Relaxed structures: Sc5Ag4Zn

A uniaxial stress strained Sc5Ag4Zn along [110]. Positive strain is tensile. The atoms and the rest of the lattice relaxed, so that the only stress is the imposed one.

Sc5Ag4Zn (P4/mmm), relaxed in PBEsol:
{"group": "P4/mmm", "cell": {"a": 3.353, "c": 16.964}, "sites": [["Ag", "2h", 0.5, 0.5, 0.1012], ["Ag", "2h", 0.5, 0.5, 0.3049], ["Sc", "1a", 0, 0, 0], ["Sc", "2g", 0, 0, 0.2024], ["Sc", "2g", 0, 0, 0.4055], ["Zn", "1d", 0.5, 0.5, 0.5]]}

Sc5Ag4Zn (P4/mmm), relaxed in HSE06:
{"group": "P4/mmm", "cell": {"a": 3.398, "c": 17.282}, "sites": [["Ag", "2h", 0.5, 0.5, 0.1009], ["Ag", "2h", 0.5, 0.5, 0.3046], ["Sc", "1a", 0, 0, 0], ["Sc", "2g", 0, 0, 0.202], ["Sc", "2g", 0, 0, 0.405], ["Zn", "1d", 0.5, 0.5, 0.5]]}

Sc5Ag4Zn (P4/mmm), -1.5% uniaxial strain along [110], relaxed in r2SCAN:
{"group": "Cmmm", "cell": {"a": 4.708, "b": 4.775, "c": 17.367}, "sites": [["Ag", "4l", 0, 0.5, 0.101], ["Ag", "4l", 0, 0.5, 0.305], ["Sc", "2a", 0, 0, 0], ["Sc", "4k", 0, 0, 0.2026], ["Sc", "4k", 0, 0, 0.4057], ["Zn", "2c", 0, 0.5, 0.5]]}

Sc5Ag4Zn (P4/mmm), -1.5% uniaxial strain along [110], relaxed in PBEsol:
{"group": "Cmmm", "cell": {"a": 4.671, "b": 4.731, "c": 17.174}, "sites": [["Ag", "4l", 0, 0.5, 0.1011], ["Ag", "4l", 0, 0.5, 0.305], ["Sc", "2a", 0, 0, 0], ["Sc", "4k", 0, 0, 0.2026], ["Sc", "4k", 0, 0, 0.4057], ["Zn", "2c", 0, 0.5, 0.5]]}

Sc5Ag4Zn (P4/mmm), -1.5% uniaxial strain along [110], relaxed in HSE06:
{"group": "Cmmm", "cell": {"a": 4.733, "b": 4.8, "c": 17.463}, "sites": [["Ag", "4l", 0, 0.5, 0.1008], ["Ag", "4l", 0, 0.5, 0.3047], ["Sc", "2a", 0, 0, 0], ["Sc", "4k", 0, 0, 0.2023], ["Sc", "4k", 0, 0, 0.4052], ["Zn", "2c", 0, 0.5, 0.5]]}

Sc5Ag4Zn (P4/mmm), -3% uniaxial strain along [110], relaxed in r2SCAN:
{"group": "Cmmm", "cell": {"a": 4.636, "b": 4.779, "c": 17.527}, "sites": [["Ag", "4l", 0, 0.5, 0.1009], ["Ag", "4l", 0, 0.5, 0.305], ["Sc", "2a", 0, 0, 0], ["Sc", "4k", 0, 0, 0.2027], ["Sc", "4k", 0, 0, 0.4058], ["Zn", "2c", 0, 0.5, 0.5]]}

Sc5Ag4Zn (P4/mmm), -3% uniaxial strain along [110], relaxed in PBEsol:
{"group": "Cmmm", "cell": {"a": 4.6, "b": 4.725, "c": 17.367}, "sites": [["Ag", "4l", 0, 0.5, 0.101], ["Ag", "4l", 0, 0.5, 0.3051], ["Sc", "2a", 0, 0, 0], ["Sc", "4k", 0, 0, 0.2028], ["Sc", "4k", 0, 0, 0.4058], ["Zn", "2c", 0, 0.5, 0.5]]}

Sc5Ag4Zn (P4/mmm), -3% uniaxial strain along [110], relaxed in HSE06:
{"group": "Cmmm", "cell": {"a": 4.661, "b": 4.805, "c": 17.609}, "sites": [["Ag", "4l", 0, 0.5, 0.1007], ["Ag", "4l", 0, 0.5, 0.3048], ["Sc", "2a", 0, 0, 0], ["Sc", "4k", 0, 0, 0.2024], ["Sc", "4k", 0, 0, 0.4053], ["Zn", "2c", 0, 0.5, 0.5]]}

Sc5Ag4Zn (P4/mmm), -4.5% uniaxial strain along [110], relaxed in r2SCAN:
{"group": "Cmmm", "cell": {"a": 4.565, "b": 4.783, "c": 17.697}, "sites": [["Ag", "4l", 0, 0.5, 0.1007], ["Ag", "4l", 0, 0.5, 0.305], ["Sc", "2a", 0, 0, 0], ["Sc", "4k", 0, 0, 0.2027], ["Sc", "4k", 0, 0, 0.4058], ["Zn", "2c", 0, 0.5, 0.5]]}

Sc5Ag4Zn (P4/mmm), -4.5% uniaxial strain along [110], relaxed in PBEsol:
{"group": "Cmmm", "cell": {"a": 4.529, "b": 4.723, "c": 17.562}, "sites": [["Ag", "4l", 0, 0.5, 0.1008], ["Ag", "4l", 0, 0.5, 0.3051], ["Sc", "2a", 0, 0, 0], ["Sc", "4k", 0, 0, 0.2028], ["Sc", "4k", 0, 0, 0.4058], ["Zn", "2c", 0, 0.5, 0.5]]}

Sc5Ag4Zn (P4/mmm), -4.5% uniaxial strain along [110], relaxed in HSE06:
{"group": "Cmmm", "cell": {"a": 4.589, "b": 4.805, "c": 17.793}, "sites": [["Ag", "4l", 0, 0.5, 0.1005], ["Ag", "4l", 0, 0.5, 0.3048], ["Sc", "2a", 0, 0, 0], ["Sc", "4k", 0, 0, 0.2024], ["Sc", "4k", 0, 0, 0.405], ["Zn", "2c", 0, 0.5, 0.5]]}

Sc5Ag4Zn (P4/mmm), -4.5% uniaxial strain along [110], other dimensions held, relaxed in r2SCAN:
{"group": "Cmmm", "cell": {"a": 4.565, "b": 4.78, "c": 17.182}, "sites": [["Ag", "4l", 0, 0.5, 0.101], ["Ag", "4l", 0, 0.5, 0.3052], ["Sc", "2a", 0, 0, 0], ["Sc", "4k", 0, 0, 0.2027], ["Sc", "4k", 0, 0, 0.406], ["Zn", "2c", 0, 0.5, 0.5]]}

Sc5Ag4Zn (P4/mmm), -4.5% uniaxial strain along [110], other dimensions held, relaxed in PBEsol:
{"group": "Cmmm", "cell": {"a": 4.529, "b": 4.742, "c": 16.964}, "sites": [["Ag", "4l", 0, 0.5, 0.1011], ["Ag", "4l", 0, 0.5, 0.3052], ["Sc", "2a", 0, 0, 0], ["Sc", "4k", 0, 0, 0.2027], ["Sc", "4k", 0, 0, 0.406], ["Zn", "2c", 0, 0.5, 0.5]]}

Sc5Ag4Zn (P4/mmm), -4.5% uniaxial strain along [110], other dimensions held, relaxed in HSE06:
{"group": "Cmmm", "cell": {"a": 4.589, "b": 4.805, "c": 17.281}, "sites": [["Ag", "4l", 0, 0.5, 0.1009], ["Ag", "4l", 0, 0.5, 0.3049], ["Sc", "2a", 0, 0, 0], ["Sc", "4k", 0, 0, 0.2024], ["Sc", "4k", 0, 0, 0.4056], ["Zn", "2c", 0, 0.5, 0.5]]}
